Relaxed structures: MgPbS2

In MgPbS2, one Pb atom in 16 was replaced by Al or Ga. All runs used one cell of 64 atoms, in which the atoms and the lattice relaxed.

MgPbS2 (R-3m), relaxed in r2SCAN (our DFT code):
{"group": "R-3m", "cell": {"a": 3.924, "c": 19.836}, "sites": [["Mg", "3b", 0, 0, 0.5], ["Pb", "3a", 0, 0, 0], ["S", "6c", 0, 0, 0.2374]]}

MgPbS2 (R-3m), relaxed in N12 (VASP):
{"group": "R-3m", "cell": {"a": 3.879, "c": 19.638}, "sites": [["Mg", "3b", 0, 0, 0.5], ["Pb", "3a", 0, 0, 0], ["S", "6c", 0, 0, 0.2368]]}

MgPbS2 (R-3m), relaxed in r2SCAN+rVV10 (our DFT code):
{"group": "R-3m", "cell": {"a": 3.906, "c": 19.776}, "sites": [["Mg", "3b", 0, 0, 0.5], ["Pb", "3a", 0, 0, 0], ["S", "6c", 0, 0, 0.2374]]}

Al substituting for Pb in MgPbS2 (R-3m), 1 in 16, relaxed in r2SCAN (our DFT code):
64
Lattice="-7.8053 -4.5064 -6.6273 7.7964 -4.4997 -6.6213 -0.0014 -9.0018 6.6213" pbc="T T T"
S 0.04 -10.902 -11.764
S -1.626 -8.015 -11.764
S 1.834 -7.942 -11.604
Mg 3.694 -6.868 -10.089
S 0 -9.001 -8.679
Pb -0.007 -11.235 -6.683
Pb -1.938 -7.89 -6.683
Pb 1.933 -7.885 -6.652
Al 7.725 -4.541 -6.679
Pb -1.982 -14.601 -6.6
Pb -5.841 -7.917 -6.6
S 3.893 -6.753 -4.764
S -0.003 -13.479 -4.746
S -1.963 -10.134 -4.726
S 1.962 -10.134 -4.719
S -3.88 -6.764 -4.746
S -0.001 -6.735 -4.719
S -3.961 -13.526 -4.643
S 3.939 -13.542 -4.612
S -5.9 -10.169 -4.643
S 5.89 -10.175 -4.644
S -1.963 -3.319 -4.612
S 1.928 -3.313 -4.644
Mg -0.016 -15.766 -3.403
Mg -5.867 -5.632 -3.403
Mg 5.89 -5.6 -3.422
Mg -5.862 -12.385 -3.255
Mg -1.954 -12.367 -3.325
Mg 1.945 -12.368 -3.313
Mg -3.892 -9.01 -3.325
Mg -0.005 -9.003 -3.331
Mg 3.903 -9 -3.327
Mg -1.943 -5.632 -3.313
Mg 1.952 -5.621 -3.327
Mg 5.851 -12.405 -3.25
Mg -0.022 -2.232 -3.25
S -1.971 -14.691 -2.029
S 1.921 -14.67 -1.977
S -5.913 -7.863 -2.029
S 5.918 -7.836 -2.046
S -3.949 -4.502 -1.977
S 3.968 -4.458 -2.046
S -0.004 -11.258 -1.925
S -3.885 -11.244 -1.895
S 3.891 -11.236 -1.892
S -1.957 -7.876 -1.925
S 1.97 -7.864 -1.938
S 0.009 -4.514 -1.892
Pb -3.866 -13.499 0.001
Pb -0.024 -13.504 -0.01
Pb 3.886 -13.49 -0.011
Pb -5.829 -10.099 0.001
Pb -1.933 -10.117 0.028
Pb 1.931 -10.113 0.012
Pb -3.912 -6.77 -0.01
Pb 0.002 -6.773 0.012
Pb 3.912 -6.742 -0.046
Pb -1.945 -3.391 -0.011
S -0.002 -9.002 2.018
Mg 3.705 -11.139 3.452
Mg 0.001 -4.723 3.452
S 1.76 -9.988 5.011
S 0.024 -6.983 5.011
S -1.678 -9.97 5.052

Al substituting for Pb in MgPbS2 (R-3m), 1 in 16, relaxed in PBEsol (our DFT code):
64
Lattice="-7.7516 -4.4754 -6.5482 7.7492 -4.4739 -6.5463 -0.0001 -8.948 6.5463" pbc="T T T"
S 0.03 -10.866 -11.587
S -1.647 -7.962 -11.587
S 1.771 -7.925 -11.506
Mg 3.703 -6.81 -9.955
S 0.005 -8.945 -8.55
Pb 0 -11.163 -6.591
Pb -1.919 -7.84 -6.591
Pb 1.924 -7.837 -6.575
Al 7.724 -4.488 -6.556
Pb -1.96 -14.512 -6.536
Pb -5.799 -7.863 -6.536
S 0.003 -13.399 -4.694
S -1.941 -10.069 -4.677
S 1.95 -10.071 -4.669
S -3.853 -6.719 -4.694
S 0.002 -6.698 -4.669
S 3.869 -6.714 -4.701
S 3.918 -13.457 -4.574
S -3.92 -13.435 -4.604
S -5.846 -10.099 -4.604
S 5.85 -10.108 -4.601
S -1.946 -3.3 -4.574
S 1.92 -3.302 -4.601
Mg -0.015 -15.673 -3.362
Mg -5.832 -5.598 -3.362
Mg 5.848 -5.571 -3.377
Mg -1.934 -12.293 -3.288
Mg 1.937 -12.297 -3.277
Mg -3.864 -8.95 -3.288
Mg 0.001 -8.947 -3.288
Mg 3.879 -8.946 -3.287
Mg -1.932 -5.596 -3.277
Mg 1.941 -5.589 -3.287
Mg -5.821 -12.308 -3.216
Mg 5.828 -12.329 -3.204
Mg -0.014 -2.21 -3.204
S -1.949 -14.589 -1.987
S 1.915 -14.584 -1.958
S -5.86 -7.815 -1.987
S 5.869 -7.797 -1.995
S -3.923 -4.471 -1.958
S 3.932 -4.44 -1.995
S -3.856 -11.174 -1.875
S -0.001 -11.189 -1.898
S 3.867 -11.172 -1.871
S -1.942 -7.827 -1.898
S 1.952 -7.821 -1.905
S 0.007 -4.486 -1.871
Pb -3.828 -13.419 -0.01
Pb -0.014 -13.419 -0.005
Pb 3.864 -13.415 -0.011
Pb -1.916 -10.054 0.02
Pb 1.921 -10.055 0.008
Pb -5.787 -10.027 -0.01
Pb -3.879 -6.724 -0.005
Pb 0.002 -6.73 0.008
Pb 3.886 -6.704 -0.035
Pb -1.937 -3.368 -0.011
S 0.003 -8.946 1.974
Mg 3.721 -11.094 3.384
Mg 0.002 -4.652 3.384
S 1.75 -9.932 4.948
S 0.023 -6.941 4.948
S -1.656 -9.904 5.003

Al substituting for Pb in MgPbS2 (R-3m), 1 in 16, relaxed in N12 (VASP):
64
Lattice="-7.6966 -4.4436 -6.5652 7.6983 -4.4293 -6.5769 -0.0133 -8.8815 6.5769" pbc="T T T"
S 0.052 -10.758 -11.658
S -1.606 -7.886 -11.658
S 1.766 -7.854 -11.547
S 0.004 -8.871 -8.631
Pb 1.922 -14.386 -6.554
Pb -0.033 -11.076 -6.614
Pb -1.924 -7.802 -6.614
Pb 1.902 -7.775 -6.628
Pb -3.813 -4.453 -6.554
Al 7.666 -4.447 -6.584
Pb -1.97 -14.364 -6.538
Pb -5.74 -7.834 -6.538
S 3.841 -6.656 -4.762
S -0.019 -13.278 -4.674
S 1.926 -9.995 -4.688
S -3.824 -6.688 -4.674
S -0.008 -6.645 -4.688
S 3.88 -13.345 -4.559
S -1.953 -10.001 -4.642
S 5.82 -10.038 -4.612
S -1.932 -3.278 -4.559
S 1.902 -3.251 -4.612
S -3.914 -13.339 -4.539
S -5.824 -10.031 -4.539
Mg -0.027 -15.538 -3.353
Mg -5.785 -5.564 -3.353
Mg 5.821 -5.513 -3.434
Mg -1.951 -12.184 -3.264
Mg 1.909 -12.171 -3.281
Mg -3.843 -8.908 -3.264
Mg -0.006 -8.877 -3.323
Mg 3.851 -8.865 -3.336
Mg -1.901 -5.572 -3.281
Mg 1.933 -5.543 -3.336
Mg -5.79 -12.216 -3.197
Mg 5.771 -12.215 -3.219
Mg -0.008 -2.206 -3.219
S 5.83 -7.718 -2.088
S 3.916 -4.403 -2.088
S -1.944 -14.484 -1.99
S 1.898 -14.464 -1.984
S -5.831 -7.752 -1.99
S 1.944 -7.751 -1.977
S -3.892 -4.435 -1.984
S -0.008 -11.09 -1.911
S 3.83 -11.057 -1.895
S -1.923 -7.772 -1.911
S 0.024 -4.465 -1.895
S -3.841 -11.091 -1.836
Pb 3.85 -6.651 -0.063
Pb -0.026 -13.31 -0.006
Pb 3.842 -13.291 -0.022
Pb 1.904 -9.947 0.011
Pb -3.855 -6.678 -0.006
Pb 0.022 -6.688 0.011
Pb -1.904 -3.338 -0.022
Pb -1.902 -9.972 0.052
S -0.01 -8.879 2.048
Mg -4.043 -11.208 3.138
Mg 3.66 -10.996 3.429
Mg -0.008 -4.643 3.429
S 1.721 -9.861 4.998
S -1.638 -9.82 5.048
S 0.005 -6.889 4.998

Al substituting for Pb in MgPbS2 (R-3m), 1 in 16, relaxed in r2SCAN+rVV10 (our DFT code):
64
Lattice="-7.7663 -4.4839 -6.6059 7.7605 -4.4789 -6.6024 -0.0014 -8.9602 6.6024" pbc="T T T"
S 0.037 -10.869 -11.713
S -1.636 -7.972 -11.713
S 1.808 -7.915 -11.588
Mg 3.691 -6.828 -10.051
S 0.003 -8.958 -8.652
Pb -0.004 -11.178 -6.66
Pb -1.924 -7.853 -6.66
Pb -1.973 -14.524 -6.585
Pb -5.806 -7.885 -6.585
Pb 1.923 -7.849 -6.636
Al 7.707 -4.51 -6.638
S 0 -13.414 -4.732
S -1.951 -10.085 -4.711
S 1.953 -10.086 -4.704
S -3.858 -6.732 -4.732
S 0 -6.704 -4.704
S 3.873 -6.723 -4.748
S -3.939 -13.459 -4.628
S 3.925 -13.476 -4.598
S -5.866 -10.121 -4.628
S 5.862 -10.127 -4.63
S -1.949 -3.302 -4.598
S 1.919 -3.299 -4.63
Mg -0.017 -15.693 -3.397
Mg -5.84 -5.607 -3.397
Mg 5.86 -5.576 -3.416
Mg -1.942 -12.309 -3.315
Mg 1.937 -12.311 -3.303
Mg -3.872 -8.966 -3.315
Mg -0.002 -8.961 -3.318
Mg 3.884 -8.957 -3.317
Mg -1.934 -5.606 -3.303
Mg 1.944 -5.596 -3.317
Mg -5.833 -12.327 -3.239
Mg 5.828 -12.346 -3.231
Mg -0.019 -2.219 -3.231
S -1.956 -14.619 -2.021
S 1.912 -14.604 -1.978
S -5.88 -7.823 -2.021
S 5.886 -7.799 -2.036
S -3.933 -4.48 -1.978
S 3.948 -4.441 -2.036
S -3.864 -11.19 -1.889
S -0.003 -11.206 -1.919
S 3.871 -11.183 -1.886
S -1.947 -7.839 -1.919
S 1.959 -7.828 -1.931
S 0.009 -4.495 -1.886
Pb -3.836 -13.438 -0.004
Pb -0.021 -13.439 -0.007
Pb 3.861 -13.429 -0.011
Pb -1.92 -10.068 0.028
Pb 1.92 -10.065 0.014
Pb -5.797 -10.042 -0.004
Pb -3.89 -6.737 -0.007
Pb 0.003 -6.743 0.014
Pb 3.893 -6.712 -0.042
Pb -1.941 -3.381 -0.011
S 0 -8.959 2.015
Mg 3.705 -11.097 3.429
Mg 0.001 -4.681 3.429
S -1.671 -9.924 5.044
S 1.755 -9.946 4.998
S 0.022 -6.946 4.998

Al substituting for Pb in MgPbS2 (R-3m), 1 in 16, relaxed in HSE06 (our DFT code):
64
Lattice="-7.8083 -4.5081 -6.6 7.7963 -4.5006 -6.5911 -0.0005 -9.0021 6.5911" pbc="T T T"
S 0.04 -10.888 -11.722
S -1.613 -8.024 -11.722
S 1.845 -7.936 -11.532
Mg 3.697 -6.867 -10.042
S -0.002 -9.003 -8.631
Pb -1.975 -14.618 -6.574
Pb -0.008 -11.242 -6.649
Pb -5.852 -7.903 -6.574
Pb -1.945 -7.888 -6.649
Pb 1.936 -7.884 -6.618
S -0.004 -13.484 -4.722
S -1.969 -10.138 -4.716
S 1.961 -10.137 -4.703
S -3.884 -6.764 -4.722
S 3.895 -6.753 -4.739
S -0.002 -6.736 -4.703
S -3.963 -13.53 -4.632
S 3.935 -13.542 -4.603
S -5.903 -10.169 -4.632
S 5.891 -10.174 -4.63
S -1.965 -3.324 -4.603
S 1.93 -3.314 -4.63
Mg -0.011 -15.769 -3.382
Mg -5.866 -5.627 -3.382
Mg 5.893 -5.599 -3.401
Mg -5.865 -12.388 -3.252
Mg -1.958 -12.371 -3.311
Mg 1.945 -12.371 -3.298
Mg -3.897 -9.013 -3.311
Mg -0.007 -9.006 -3.318
Mg 3.904 -9.001 -3.311
Mg -1.945 -5.632 -3.298
Mg 1.952 -5.621 -3.311
Mg 5.848 -12.405 -3.248
Mg -0.024 -2.235 -3.248
S -1.973 -14.692 -2.013
S 1.924 -14.666 -1.955
S -5.915 -7.865 -2.013
S 5.919 -7.836 -2.028
S -3.943 -4.503 -1.955
S 3.969 -4.458 -2.028
S -0.006 -11.261 -1.913
S -3.89 -11.247 -1.891
S 3.893 -11.238 -1.885
S -1.959 -7.877 -1.913
S 1.971 -7.864 -1.922
S 0.01 -4.512 -1.885
Pb -3.885 -13.498 0.005
Pb -0.025 -13.507 -0.014
Pb 3.898 -13.49 -0.009
Pb -5.837 -10.118 0.005
Pb -1.938 -10.12 0.021
Pb 1.932 -10.117 0.008
Pb -3.914 -6.771 -0.014
Pb 0 -6.77 0.008
Pb 3.911 -6.743 -0.046
Pb -1.938 -3.382 -0.009
S -0.002 -9.003 1.998
Mg 3.71 -11.141 3.434
Mg 0.002 -4.719 3.434
S -1.688 -9.976 5.014
S 1.744 -9.981 4.991
S 0.024 -7.002 4.991
Al -0.086 -9.051 6.503

Ga substituting for Pb in MgPbS2 (R-3m), 1 in 16, relaxed in r2SCAN (our DFT code):
{"group": "R-3m", "cell": {"a": 15.645, "c": 19.781}, "sites": [["Ga", "3a", 0, 0, 0], ["Mg", "3b", 0, 0, 0.5], ["Mg", "9d", 0, 0.5, 0.5], ["Mg", "18g", 0, 0.2504, 0.5], ["Mg", "18h", 0.0827, 0.1654, 0.1655], ["Pb", "9e", 0, 0.5, 0], ["Pb", "18f", 0, 0.2469, 0], ["Pb", "18h", 0.0836, 0.1671, 0.6669], ["S", "6c", 0, 0, 0.2373], ["S", "18h", 0.0002, 0.5001, 0.7626], ["S", "18h", 0.0812, 0.1624, 0.9067], ["S", "18h", 0.0835, 0.167, 0.4294], ["S", "36i", 0.0005, 0.2497, 0.7633]]}

Ga substituting for Pb in MgPbS2 (R-3m), 1 in 16, relaxed in PBEsol (our DFT code):
{"group": "R-3m", "cell": {"a": 15.543, "c": 19.567}, "sites": [["Ga", "3a", 0, 0, 0], ["Mg", "3b", 0, 0, 0.5], ["Mg", "9d", 0, 0.5, 0.5], ["Mg", "18g", 0, 0.2504, 0.5], ["Mg", "18h", 0.0827, 0.1655, 0.1656], ["Pb", "9e", 0, 0.5, 0], ["Pb", "18f", 0, 0.247, 0], ["Pb", "18h", 0.0836, 0.1672, 0.6668], ["S", "6c", 0, 0, 0.2378], ["S", "18h", 0.0002, 0.5001, 0.7625], ["S", "18h", 0.0814, 0.1627, 0.9065], ["S", "18h", 0.0835, 0.1669, 0.4292], ["S", "36i", 0.0004, 0.2499, 0.7629]]}

Ga substituting for Pb in MgPbS2 (R-3m), 1 in 16, relaxed in N12 (VASP):
{"group": "R-3m", "cell": {"a": 15.463, "c": 19.584}, "sites": [["Ga", "3a", 0, 0, 0], ["Mg", "3b", 0, 0, 0.5], ["Mg", "9d", 0, 0.5, 0.5], ["Mg", "18g", 0, 0.2511, 0.5], ["Mg", "18h", 0.0822, 0.1644, 0.1648], ["Pb", "9e", 0, 0.5, 0], ["Pb", "18f", 0, 0.2472, 0], ["Pb", "18h", 0.0836, 0.1671, 0.6668], ["S", "6c", 0, 0, 0.2366], ["S", "18h", 0.0004, 0.5002, 0.7632], ["S", "18h", 0.0815, 0.1631, 0.9062], ["S", "18h", 0.0836, 0.1672, 0.4301], ["S", "36i", 0.0005, 0.2494, 0.7639]]}

Ga substituting for Pb in MgPbS2 (R-3m), 1 in 16, relaxed in r2SCAN+rVV10 (our DFT code):
{"group": "R-3m", "cell": {"a": 15.573, "c": 19.719}, "sites": [["Ga", "3a", 0, 0, 0], ["Mg", "3b", 0, 0, 0.5], ["Mg", "9d", 0, 0.5, 0.5], ["Mg", "18g", 0, 0.2504, 0.5], ["Mg", "18h", 0.0827, 0.1654, 0.1655], ["Pb", "9e", 0, 0.5, 0], ["Pb", "18f", 0, 0.2471, 0], ["Pb", "18h", 0.0836, 0.1671, 0.6669], ["S", "6c", 0, 0, 0.2372], ["S", "18h", 0.0001, 0.5001, 0.7626], ["S", "18h", 0.0811, 0.1622, 0.9069], ["S", "18h", 0.0835, 0.167, 0.4294], ["S", "36i", 0.0005, 0.2497, 0.7633]]}

Ga substituting for Pb in MgPbS2 (R-3m), 1 in 16, relaxed in HSE06 (our DFT code):
{"group": "R-3m", "cell": {"a": 15.641, "c": 19.702}, "sites": [["Ga", "3a", 0, 0, 0], ["Mg", "3b", 0, 0, 0.5], ["Mg", "9d", 0, 0.5, 0.5], ["Mg", "18g", 0, 0.2504, 0.5], ["Mg", "18h", 0.0827, 0.1654, 0.1655], ["Pb", "9e", 0, 0.5, 0], ["Pb", "18f", 0, 0.2469, 0], ["Pb", "18h", 0.0836, 0.1671, 0.6669], ["S", "6c", 0, 0, 0.2375], ["S", "18h", 0.0002, 0.5001, 0.7624], ["S", "18h", 0.0809, 0.1618, 0.9073], ["S", "18h", 0.0835, 0.167, 0.4292], ["S", "36i", 0.0006, 0.2497, 0.7632]]}
